AlNb4VN6 (P3m1)

AlNb4VN6 was built from TiNb4VN6 (P3m1; itself made from NbN by substitution) by replacing Ti by Al.

PBEsol: plane-wave DFT (VASP), gave the structure
MACE-MPA-0: machine-learned potential, relaxed for itself

Computing times, on virtual CPUs of a shared server
Method | k-points | One run
PBEsol (VASP) | 13×13×2 | 2.8 min on 2 CPUs
r2SCAN (VASP) | 13×13×2 | 12 min on 2 CPUs
MACE-MPA-0 | n/a | under 1 s on 1 CPU
One run is the wall time to compute the 12-atom cell from scratch, at fixed geometry with those k-points, plus any analysis of its bands, orbitals and charges, which differs between methods.

A machine-learned potential finds that this structure, once disturbed, distorts and gains at least 34 meV per atom. The density of states is a broadened average over interpolated bands, and can be 20% or more from the value at the Fermi level itself.

The crystal is trigonal (P3m1). Its primitive cell in POSCAR format:
AlNb4VN6
1.0
2.98 0 0
-1.49 2.5807 0
0 0 15.3458
N Al V Nb
6 1 1 4
Direct
0 0 0.0062
0.3333 0.6667 0.1786
0.6667 0.3333 0.3252
0 0 0.5055
0.3333 0.6667 0.6513
0.6667 0.3333 0.8331
0.6667 0.3333 0.5789
0 0 0.2517
0.6667 0.3333 0.0925
0.3333 0.6667 0.4115
0 0 0.7459
0.3333 0.6667 0.9195

Method | Formation energy (eV/atom) | Volume per atom (Å³) | Bulk modulus (GPa) | Density of states within 0.4 eV of E_F (states/eV per atom)
PBEsol | −1.192 | 9.83 | n/a | 0.49
MACE-MPA-0 | −0.963 | 10.19 | 278 | n/a

It has no band gap in PBEsol, and the states at the Fermi level are mainly Nb d and V d.

At 0 K, MACE-MPA-0 finds it unstable, with imaginary vibration in a supercell of 48 atoms (down to 140i cm⁻¹).